Relaxed structures: LiBeIrCu

In LiBeIrCu, one Cu atom in 8 was replaced by Zn, Ag or Pt. All runs used one cell of 32 atoms, in which the atoms and the lattice relaxed.

Zn substituting for Cu in LiBeIrCu (F-43m), 1 in 8, relaxed in r2SCAN (VASP):
{"group": "F-43m", "cell": {"a": 11.128}, "sites": [["Be", "16e", 0.1226, 0.1226, 0.8774], ["Be", "16e", 0.1247, 0.1247, 0.3753], ["Cu", "4c", 0.25, 0.25, 0.25], ["Cu", "24f", 0, 0, 0.2497], ["Ir", "4a", 0, 0, 0], ["Ir", "4b", 0, 0, 0.5], ["Ir", "24g", 0.001, 0.25, 0.75], ["Li", "16e", 0.1232, 0.1232, 0.6232], ["Li", "16e", 0.1258, 0.1258, 0.1258], ["Zn", "4d", 0.25, 0.25, 0.75]]}

Zn substituting for Cu in LiBeIrCu (F-43m), 1 in 8, relaxed in PBEsol (GPAW):
{"group": "F-43m", "cell": {"a": 11.121}, "sites": [["Be", "16e", 0.1227, 0.1227, 0.8773], ["Be", "16e", 0.1247, 0.1247, 0.3753], ["Cu", "4c", 0.25, 0.25, 0.25], ["Cu", "24f", 0, 0, 0.2499], ["Ir", "4a", 0, 0, 0], ["Ir", "4b", 0, 0, 0.5], ["Ir", "24g", 0.0009, 0.25, 0.75], ["Li", "16e", 0.1235, 0.1235, 0.6235], ["Li", "16e", 0.1253, 0.1253, 0.1253], ["Zn", "4d", 0.25, 0.25, 0.75]]}

Ag substituting for Cu in LiBeIrCu (F-43m), 1 in 8, relaxed in r2SCAN (VASP):
{"group": "F-43m", "cell": {"a": 11.162}, "sites": [["Ag", "4d", 0.25, 0.25, 0.75], ["Be", "16e", 0.1222, 0.1222, 0.8778], ["Be", "16e", 0.1249, 0.1249, 0.3751], ["Cu", "4c", 0.25, 0.25, 0.25], ["Cu", "24f", 0, 0, 0.2503], ["Ir", "4a", 0, 0, 0], ["Ir", "4b", 0, 0, 0.5], ["Ir", "24g", 0.0034, 0.25, 0.25], ["Li", "16e", 0.1234, 0.1234, 0.6234], ["Li", "16e", 0.1238, 0.1238, 0.1238]]}

Ag substituting for Cu in LiBeIrCu (F-43m), 1 in 8, relaxed in PBEsol (GPAW):
{"group": "F-43m", "cell": {"a": 11.152}, "sites": [["Ag", "4d", 0.25, 0.25, 0.75], ["Be", "16e", 0.1224, 0.1224, 0.8776], ["Be", "16e", 0.1249, 0.1249, 0.3751], ["Cu", "4c", 0.25, 0.25, 0.25], ["Cu", "24f", 0, 0, 0.2502], ["Ir", "4a", 0, 0, 0], ["Ir", "4b", 0, 0, 0.5], ["Ir", "24g", 0.003, 0.25, 0.25], ["Li", "16e", 0.1236, 0.1236, 0.6236], ["Li", "16e", 0.1245, 0.1245, 0.1245]]}

Pt substituting for Cu in LiBeIrCu (F-43m), 1 in 8, relaxed in r2SCAN (VASP):
{"group": "F-43m", "cell": {"a": 11.141}, "sites": [["Be", "16e", 0.1254, 0.1254, 0.3746], ["Be", "16e", 0.1264, 0.1264, 0.8736], ["Cu", "4c", 0.25, 0.25, 0.25], ["Cu", "24f", 0, 0, 0.2499], ["Ir", "4a", 0, 0, 0], ["Ir", "4b", 0, 0, 0.5], ["Ir", "24g", 0.0041, 0.25, 0.25], ["Li", "16e", 0.1236, 0.1236, 0.1236], ["Li", "16e", 0.1238, 0.1238, 0.6238], ["Pt", "4d", 0.25, 0.25, 0.75]]}

Pt substituting for Cu in LiBeIrCu (F-43m), 1 in 8, relaxed in PBEsol (GPAW):
{"group": "F-43m", "cell": {"a": 11.133}, "sites": [["Be", "16e", 0.1254, 0.1254, 0.3746], ["Be", "16e", 0.1262, 0.1262, 0.8738], ["Cu", "4c", 0.25, 0.25, 0.25], ["Cu", "24f", 0, 0, 0.2498], ["Ir", "4a", 0, 0, 0], ["Ir", "4b", 0, 0, 0.5], ["Ir", "24g", 0.0036, 0.25, 0.25], ["Li", "16e", 0.124, 0.124, 0.624], ["Li", "16e", 0.1241, 0.1241, 0.1241], ["Pt", "4d", 0.25, 0.25, 0.75]]}
